Relaxed structures: AlAs

In AlAs, a fraction x of the As atoms was replaced by P. Every composition used one cell of 8 atoms with 4 of these sites, and the atoms and the lattice relaxed.

Al4As3P (P-43m), relaxed in PBE+D3(BJ) (CP2K):
{"group": "P-43m", "cell": {"a": 5.611}, "sites": [["Al", "4e", 0.2547, 0.2547, 0.7453], ["As", "3d", 0, 0, 0.5], ["P", "1b", 0.5, 0.5, 0.5]]}

Al2AsP (P-4m2), relaxed in rSCAN (GPAW):
{"group": "P-4m2", "cell": {"a": 3.941, "c": 5.574}, "sites": [["Al", "2g", 0, 0.5, 0.2417], ["As", "1d", 0, 0, 0.5], ["P", "1b", 0.5, 0.5, 0]]}

Al2AsP (P-4m2), relaxed in PBE+D3(BJ) (CP2K):
{"group": "P-4m2", "cell": {"a": 3.928, "c": 5.557}, "sites": [["Al", "2g", 0, 0.5, 0.2408], ["As", "1d", 0, 0, 0.5], ["P", "1b", 0.5, 0.5, 0]]}

Al4AsP3 (P-43m), relaxed in PBE+D3(BJ) (CP2K):
{"group": "P-43m", "cell": {"a": 5.501}, "sites": [["Al", "4e", 0.2455, 0.2455, 0.7545], ["As", "1b", 0.5, 0.5, 0.5], ["P", "3d", 0, 0, 0.5]]}
